Relaxed structures: La2MnPd3Sb4

In La2MnPd3Sb4, one Sb atom in 12 (site 2 of 3) was replaced by Ge, As or Sn. All runs used one cell of 30 atoms, in which the atoms and the lattice relaxed.

Ge substituting for Sb (site 2 of 3) in La2MnPd3Sb4 (C222), 1 in 12, spin-polarized, not the ground state, relaxed in PBEsol:
{"group": "C222", "cell": {"a": 6.439, "b": 19.265, "c": 10.649}, "sites": [["Ge", "2d", 0, 0, 0.5], ["La", "4k", 0.25, 0.25, 0.7499], ["La", "8l", 0.2469, 0.0823, 0.2523], ["Mn", "2a", 0, 0, 0], ["Mn", "4g", 0, 0.3339, 0], ["Pd", "2b", 0, 0.5, 0], ["Pd", "4g", 0, 0.1661, 0], ["Pd", "4k", 0.25, 0.25, 0.3732], ["Pd", "8l", 0.2403, 0.0792, 0.6246], ["Sb", "2c", 0, 0.5, 0.5], ["Sb", "4h", 0, 0.1652, 0.5], ["Sb", "4h", 0, 0.3353, 0.5], ["Sb", "4k", 0.25, 0.25, 0.13], ["Sb", "8l", 0.2494, 0.4168, 0.8681]]}

Ge substituting for Sb (site 2 of 3) in La2MnPd3Sb4 (C222), 1 in 12, spin-polarized, not the ground state, relaxed in r2SCAN:
{"group": "C222", "cell": {"a": 6.495, "b": 19.453, "c": 10.906}, "sites": [["Ge", "2d", 0, 0, 0.5], ["La", "4k", 0.25, 0.25, 0.7456], ["La", "8l", 0.247, 0.0822, 0.2566], ["Mn", "2a", 0, 0, 0], ["Mn", "4g", 0, 0.3337, 0], ["Pd", "2b", 0, 0.5, 0], ["Pd", "4g", 0, 0.1665, 0], ["Pd", "4k", 0.25, 0.25, 0.3748], ["Pd", "8l", 0.2394, 0.0789, 0.6231], ["Sb", "2c", 0, 0.5, 0.5], ["Sb", "4h", 0, 0.1651, 0.5], ["Sb", "4h", 0, 0.3354, 0.5], ["Sb", "4k", 0.25, 0.25, 0.1348], ["Sb", "8l", 0.2496, 0.4166, 0.8638]]}

As substituting for Sb (site 2 of 3) in La2MnPd3Sb4 (C222), 1 in 12, spin-polarized, not the ground state, relaxed in PBEsol:
{"group": "C222", "cell": {"a": 6.457, "b": 19.358, "c": 10.592}, "sites": [["As", "2d", 0, 0, 0.5], ["La", "4k", 0.25, 0.25, 0.7504], ["La", "8l", 0.247, 0.0823, 0.2532], ["Mn", "2a", 0, 0, 0], ["Mn", "4g", 0, 0.3341, 0], ["Pd", "2b", 0, 0.5, 0], ["Pd", "4g", 0, 0.1655, 0], ["Pd", "4k", 0.25, 0.25, 0.3727], ["Pd", "8l", 0.2408, 0.0801, 0.6236], ["Sb", "2c", 0, 0.5, 0.5], ["Sb", "4h", 0, 0.1664, 0.5], ["Sb", "4h", 0, 0.3347, 0.5], ["Sb", "4k", 0.25, 0.25, 0.1287], ["Sb", "8l", 0.2489, 0.4168, 0.8681]]}

As substituting for Sb (site 2 of 3) in La2MnPd3Sb4 (C222), 1 in 12, spin-polarized, not the ground state, relaxed in r2SCAN:
{"group": "C222", "cell": {"a": 6.507, "b": 19.538, "c": 10.866}, "sites": [["As", "2d", 0, 0, 0.5], ["La", "4k", 0.25, 0.25, 0.7466], ["La", "8l", 0.247, 0.0824, 0.2578], ["Mn", "2a", 0, 0, 0], ["Mn", "4g", 0, 0.3344, 0], ["Pd", "2b", 0, 0.5, 0], ["Pd", "4g", 0, 0.1654, 0], ["Pd", "4k", 0.25, 0.25, 0.3737], ["Pd", "8l", 0.2407, 0.0801, 0.6223], ["Sb", "2c", 0, 0.5, 0.5], ["Sb", "4h", 0, 0.1666, 0.5], ["Sb", "4h", 0, 0.3346, 0.5], ["Sb", "4k", 0.25, 0.25, 0.1331], ["Sb", "8l", 0.2494, 0.417, 0.8636]]}

Sn substituting for Sb (site 2 of 3) in La2MnPd3Sb4 (C222), 1 in 12, spin-polarized, not the ground state, relaxed in PBEsol:
{"group": "C222", "cell": {"a": 6.423, "b": 19.218, "c": 10.814}, "sites": [["La", "4k", 0.25, 0.25, 0.7514], ["La", "8l", 0.2495, 0.0832, 0.2466], ["Mn", "2a", 0, 0, 0], ["Mn", "4g", 0, 0.3329, 0], ["Pd", "2b", 0, 0.5, 0], ["Pd", "4g", 0, 0.1675, 0], ["Pd", "4k", 0.25, 0.25, 0.371], ["Pd", "8l", 0.2488, 0.4171, 0.6312], ["Sb", "2c", 0, 0.5, 0.5], ["Sb", "4h", 0, 0.1651, 0.5], ["Sb", "4h", 0, 0.3338, 0.5], ["Sb", "4k", 0.25, 0.25, 0.1314], ["Sb", "8l", 0.2495, 0.0835, 0.8704], ["Sn", "2d", 0, 0, 0.5]]}

Sn substituting for Sb (site 2 of 3) in La2MnPd3Sb4 (C222), 1 in 12, spin-polarized, not the ground state, relaxed in r2SCAN:
{"group": "C222", "cell": {"a": 6.428, "b": 19.238, "c": 11.247}, "sites": [["La", "4k", 0.25, 0.25, 0.7482], ["La", "8l", 0.2494, 0.083, 0.2495], ["Mn", "2a", 0, 0, 0], ["Mn", "4g", 0, 0.3324, 0], ["Pd", "2b", 0, 0.5, 0], ["Pd", "4g", 0, 0.1678, 0], ["Pd", "4k", 0.25, 0.25, 0.3698], ["Pd", "8l", 0.2492, 0.4175, 0.6329], ["Sb", "2c", 0, 0.5, 0.5], ["Sb", "4h", 0, 0.1647, 0.5], ["Sb", "4h", 0, 0.334, 0.5], ["Sb", "4k", 0.25, 0.25, 0.1369], ["Sb", "8l", 0.25, 0.0837, 0.8655], ["Sn", "2d", 0, 0, 0.5]]}
